Relaxed structures: InP

In InP, every P atom was replaced by N, As or Bi. Each began in the structure of InP, and the atoms and the lattice relaxed within its symmetry.

InP (Fm-3m), relaxed in WC (Quantum ESPRESSO):
{"group": "Fm-3m", "cell": {"a": 5.476}, "sites": [["In", "4a", 0, 0, 0], ["P", "4b", 0, 0, 0.5]]}

InP (Fm-3m), relaxed in MS0 (VASP):
{"group": "Fm-3m", "cell": {"a": 5.492}, "sites": [["In", "4a", 0, 0, 0], ["P", "4b", 0, 0, 0.5]]}

InP (Fm-3m), relaxed in r2SCAN+rVV10 (VASP):
{"group": "Fm-3m", "cell": {"a": 5.478}, "sites": [["In", "4a", 0, 0, 0], ["P", "4b", 0, 0, 0.5]]}

InP (Fm-3m), relaxed in LDA (CP2K):
{"group": "Fm-3m", "cell": {"a": 5.429}, "sites": [["In", "4a", 0, 0, 0], ["P", "4b", 0, 0, 0.5]]}

InN (Fm-3m), relaxed in MS0 (VASP):
{"group": "Fm-3m", "cell": {"a": 4.654}, "sites": [["In", "4a", 0, 0, 0], ["N", "4b", 0, 0, 0.5]]}

InN (Fm-3m), relaxed in r2SCAN+rVV10 (VASP):
{"group": "Fm-3m", "cell": {"a": 4.651}, "sites": [["In", "4a", 0, 0, 0], ["N", "4b", 0, 0, 0.5]]}

InN (Fm-3m), relaxed in HSEsol (our DFT code):
{"group": "Fm-3m", "cell": {"a": 4.603}, "sites": [["In", "4a", 0, 0, 0], ["N", "4b", 0, 0, 0.5]]}

InAs (Fm-3m), relaxed in MS0 (VASP):
{"group": "Fm-3m", "cell": {"a": 5.671}, "sites": [["As", "4b", 0, 0, 0.5], ["In", "4a", 0, 0, 0]]}

InAs (Fm-3m), relaxed in HSEsol (our DFT code):
{"group": "Fm-3m", "cell": {"a": 5.62}, "sites": [["As", "4b", 0, 0, 0.5], ["In", "4a", 0, 0, 0]]}

InBi (Fm-3m), unstable to distortion according to a learned potential, relaxed in r2SCAN (our DFT code):
{"group": "Fm-3m", "cell": {"a": 6.261}, "sites": [["Bi", "4b", 0, 0, 0.5], ["In", "4a", 0, 0, 0]]}

InBi (Fm-3m), unstable to distortion according to a learned potential, relaxed in WC (Quantum ESPRESSO):
{"group": "Fm-3m", "cell": {"a": 6.213}, "sites": [["Bi", "4b", 0, 0, 0.5], ["In", "4a", 0, 0, 0]]}

InBi (Fm-3m), unstable to distortion according to a learned potential, relaxed in MS0 (VASP):
{"group": "Fm-3m", "cell": {"a": 6.209}, "sites": [["Bi", "4b", 0, 0, 0.5], ["In", "4a", 0, 0, 0]]}

InBi (Fm-3m), unstable to distortion according to a learned potential, relaxed in r2SCAN+rVV10 (VASP):
{"group": "Fm-3m", "cell": {"a": 6.226}, "sites": [["Bi", "4b", 0, 0, 0.5], ["In", "4a", 0, 0, 0]]}

InBi (Fm-3m), unstable to distortion according to a learned potential, relaxed in HSE06 (our DFT code):
{"group": "Fm-3m", "cell": {"a": 6.246}, "sites": [["Bi", "4b", 0, 0, 0.5], ["In", "4a", 0, 0, 0]]}

InBi (Fm-3m), unstable to distortion according to a learned potential, relaxed in HSEsol (our DFT code):
{"group": "Fm-3m", "cell": {"a": 6.173}, "sites": [["Bi", "4b", 0, 0, 0.5], ["In", "4a", 0, 0, 0]]}

InAs (Fm-3m), held on the lattice of InP, relaxed in r2SCAN (our DFT code):
{"group": "Fm-3m", "cell": {"a": 5.495}, "sites": [["As", "4b", 0, 0, 0.5], ["In", "4a", 0, 0, 0]]}

InAs (Fm-3m), held on the lattice of InP, relaxed in MS0 (VASP):
{"group": "Fm-3m", "cell": {"a": 5.492}, "sites": [["As", "4b", 0, 0, 0.5], ["In", "4a", 0, 0, 0]]}

InAs (Fm-3m), held on the lattice of InP, relaxed in r2SCAN+rVV10 (VASP):
{"group": "Fm-3m", "cell": {"a": 5.478}, "sites": [["As", "4b", 0, 0, 0.5], ["In", "4a", 0, 0, 0]]}

InAs (Fm-3m), held on the lattice of InP, relaxed in HSE06 (our DFT code):
{"group": "Fm-3m", "cell": {"a": 5.479}, "sites": [["As", "4b", 0, 0, 0.5], ["In", "4a", 0, 0, 0]]}

InAs (Fm-3m), held on the lattice of InP, relaxed in HSEsol (our DFT code):
{"group": "Fm-3m", "cell": {"a": 5.432}, "sites": [["As", "4b", 0, 0, 0.5], ["In", "4a", 0, 0, 0]]}

InAs (Fm-3m), held on the lattice of InP, relaxed in LDA (CP2K):
{"group": "Fm-3m", "cell": {"a": 5.429}, "sites": [["As", "4b", 0, 0, 0.5], ["In", "4a", 0, 0, 0]]}
